Relaxed structures: ScNi2In

The amount of Nb in ScNi2In was varied, by putting it in place of one Sc atom in cells of 32 and 16 atoms. In each cell the atoms and the lattice relaxed.

ScNi2In (Fm-3m), relaxed in LDA (GPAW):
{"group": "Fm-3m", "cell": {"a": 6.103}, "sites": [["In", "4b", 0, 0, 0.5], ["Ni", "8c", 0.25, 0.25, 0.25], ["Sc", "4a", 0, 0, 0]]}

ScNi2In (Fm-3m), relaxed in r2SCAN+rVV10 (our DFT code):
{"group": "Fm-3m", "cell": {"a": 6.198}, "sites": [["In", "4b", 0, 0, 0.5], ["Ni", "8c", 0.25, 0.25, 0.25], ["Sc", "4a", 0, 0, 0]]}

ScNi2In (Fm-3m), relaxed in TM (VASP):
{"group": "Fm-3m", "cell": {"a": 6.204}, "sites": [["In", "4b", 0, 0, 0.5], ["Ni", "8c", 0.25, 0.25, 0.25], ["Sc", "4a", 0, 0, 0]]}

Nb substituting for Sc in ScNi2In (Fm-3m), 12.5% Nb, relaxed in r2SCAN (our DFT code):
{"group": "Fm-3m", "cell": {"a": 12.427}, "sites": [["In", "8c", 0.25, 0.25, 0.25], ["In", "24e", 0, 0, 0.2514], ["Nb", "4a", 0, 0, 0], ["Ni", "32f", 0.1208, 0.1208, 0.1208], ["Ni", "32f", 0.1248, 0.1248, 0.3752], ["Sc", "4b", 0, 0, 0.5], ["Sc", "24d", 0, 0.25, 0.25]]}

Nb substituting for Sc in ScNi2In (Fm-3m), 12.5% Nb, relaxed in PBEsol (our DFT code):
{"group": "Fm-3m", "cell": {"a": 12.352}, "sites": [["In", "8c", 0.25, 0.25, 0.25], ["In", "24e", 0, 0, 0.2513], ["Nb", "4a", 0, 0, 0], ["Ni", "32f", 0.1211, 0.1211, 0.1211], ["Ni", "32f", 0.1248, 0.1248, 0.3752], ["Sc", "4b", 0, 0, 0.5], ["Sc", "24d", 0, 0.25, 0.25]]}

Nb substituting for Sc in ScNi2In (Fm-3m), 12.5% Nb, relaxed in r2SCAN+rVV10 (our DFT code):
{"group": "Fm-3m", "cell": {"a": 12.379}, "sites": [["In", "8c", 0.25, 0.25, 0.25], ["In", "24e", 0, 0, 0.2514], ["Nb", "4a", 0, 0, 0], ["Ni", "32f", 0.121, 0.121, 0.121], ["Ni", "32f", 0.1248, 0.1248, 0.3752], ["Sc", "4b", 0, 0, 0.5], ["Sc", "24d", 0, 0.25, 0.25]]}

Nb substituting for Sc in ScNi2In (Fm-3m), 12.5% Nb, relaxed in TM (VASP):
{"group": "Fm-3m", "cell": {"a": 12.39}, "sites": [["In", "8c", 0.25, 0.25, 0.25], ["In", "24e", 0, 0, 0.2507], ["Nb", "4a", 0, 0, 0], ["Ni", "32f", 0.1214, 0.1214, 0.1214], ["Ni", "32f", 0.1245, 0.1245, 0.3755], ["Sc", "4b", 0, 0, 0.5], ["Sc", "24d", 0, 0.25, 0.25]]}

Nb substituting for Sc in ScNi2In (Fm-3m), 12.5% Nb, relaxed in HSE06 (our DFT code):
{"group": "Fm-3m", "cell": {"a": 12.445}, "sites": [["In", "8c", 0.25, 0.25, 0.25], ["In", "24e", 0, 0, 0.2506], ["Nb", "4a", 0, 0, 0], ["Ni", "32f", 0.1206, 0.1206, 0.1206], ["Ni", "32f", 0.1246, 0.1246, 0.3754], ["Sc", "4b", 0, 0, 0.5], ["Sc", "24d", 0, 0.25, 0.25]]}

Nb substituting for Sc in ScNi2In (Fm-3m), 25% Nb, relaxed in r2SCAN (our DFT code):
{"group": "Pm-3m", "cell": {"a": 6.207}, "sites": [["In", "1b", 0.5, 0.5, 0.5], ["In", "3d", 0, 0, 0.5], ["Nb", "1a", 0, 0, 0], ["Ni", "8g", 0.2417, 0.2417, 0.2417], ["Sc", "3c", 0, 0.5, 0.5]]}

Nb substituting for Sc in ScNi2In (Fm-3m), 25% Nb, relaxed in PBEsol (our DFT code):
{"group": "Pm-3m", "cell": {"a": 6.17}, "sites": [["In", "1b", 0.5, 0.5, 0.5], ["In", "3d", 0, 0, 0.5], ["Nb", "1a", 0, 0, 0], ["Ni", "8g", 0.2425, 0.2425, 0.2425], ["Sc", "3c", 0, 0.5, 0.5]]}

Nb substituting for Sc in ScNi2In (Fm-3m), 25% Nb, relaxed in LDA (GPAW):
{"group": "Pm-3m", "cell": {"a": 6.092}, "sites": [["In", "1b", 0.5, 0.5, 0.5], ["In", "3d", 0, 0, 0.5], ["Nb", "1a", 0, 0, 0], ["Ni", "8g", 0.243, 0.243, 0.243], ["Sc", "3c", 0, 0.5, 0.5]]}

Nb substituting for Sc in ScNi2In (Fm-3m), 25% Nb, relaxed in r2SCAN+rVV10 (our DFT code):
{"group": "Pm-3m", "cell": {"a": 6.184}, "sites": [["In", "1b", 0.5, 0.5, 0.5], ["In", "3d", 0, 0, 0.5], ["Nb", "1a", 0, 0, 0], ["Ni", "8g", 0.2421, 0.2421, 0.2421], ["Sc", "3c", 0, 0.5, 0.5]]}

Nb substituting for Sc in ScNi2In (Fm-3m), 25% Nb, relaxed in TM (VASP):
{"group": "Pm-3m", "cell": {"a": 6.181}, "sites": [["In", "1b", 0.5, 0.5, 0.5], ["In", "3d", 0, 0, 0.5], ["Nb", "1a", 0, 0, 0], ["Ni", "8g", 0.2439, 0.2439, 0.2439], ["Sc", "3c", 0, 0.5, 0.5]]}

Nb substituting for Sc in ScNi2In (Fm-3m), 25% Nb, relaxed in HSE06 (our DFT code):
{"group": "Pm-3m", "cell": {"a": 6.213}, "sites": [["In", "1b", 0.5, 0.5, 0.5], ["In", "3d", 0, 0, 0.5], ["Nb", "1a", 0, 0, 0], ["Ni", "8g", 0.2411, 0.2411, 0.2411], ["Sc", "3c", 0, 0.5, 0.5]]}
